Relaxed structures: CaCd2ZnO4

Shear strain was applied to CaCd2ZnO4 between [010] and [001]. The strain is the decrease of the right angle between them, in hundredths of a radian. Indices refer to the conventional cell of the ordered crystal (Pm). Only the atoms relaxed in the strained cells.

CaCd2ZnO4 (Pm), relaxed in PBE (VASP):
{"group": "Pm", "cell": {"a": 5.682, "b": 3.61, "c": 6.241, "beta": 90.48}, "sites": [["Ca", "1a", 0.5025, 0, 0.3208], ["Cd", "1a", 0.006, 0, 0.6677], ["Cd", "1b", 0.5077, 0.5, 0.8395], ["O", "1a", 0.0966, 0, 0.3133], ["O", "1a", 0.6112, 0, 0.6627], ["O", "1b", 0.1113, 0.5, 0.8611], ["O", "1b", 0.6477, 0.5, 0.1675], ["Zn", "1b", 0.9958, 0.5, 0.1673]]}

CaCd2ZnO4 (Pm), +1.2% shear strain between [010] and [001], relaxed in PBE (VASP):
8
Lattice="-0.0003 -0.0469 5.6818 3.6104 0.0217 0 0.0374 6.2406 -0.0005" pbc="T T T"
Cd 0.036 4.167 0.034
O 3.61 1.972 0.549
O 1.835 5.379 0.632
Ca 3.611 2 2.855
Cd 1.839 5.226 2.884
O 0.041 4.107 3.472
O 1.811 1.026 3.68
Zn 1.807 1.008 5.658

CaCd2ZnO4 (Pm), +2.4% shear strain between [010] and [001], relaxed in PBE (VASP):
8
Lattice="-0.0006 -0.0469 5.6818 3.6104 0.0433 0 0.0749 6.2406 -0.0005" pbc="T T T"
Cd 0.072 4.167 0.033
O 3.609 1.995 0.549
O 1.865 5.39 0.632
Ca 3.612 2.022 2.855
Cd 1.873 5.237 2.884
O 0.083 4.106 3.472
O 1.817 1.036 3.68
Zn 1.809 1.02 5.658

CaCd2ZnO4 (Pm), +3.6% shear strain between [010] and [001], relaxed in PBE (VASP):
8
Lattice="-0.0008 -0.0469 5.6818 3.6104 0.065 0 0.1123 6.2406 -0.0005" pbc="T T T"
Cd 0.109 4.167 0.033
O 3.609 2.017 0.549
O 1.895 5.401 0.632
Ca 3.612 2.044 2.856
Cd 1.906 5.248 2.884
O 0.124 4.106 3.472
O 1.823 1.047 3.68
Zn 1.811 1.03 5.658
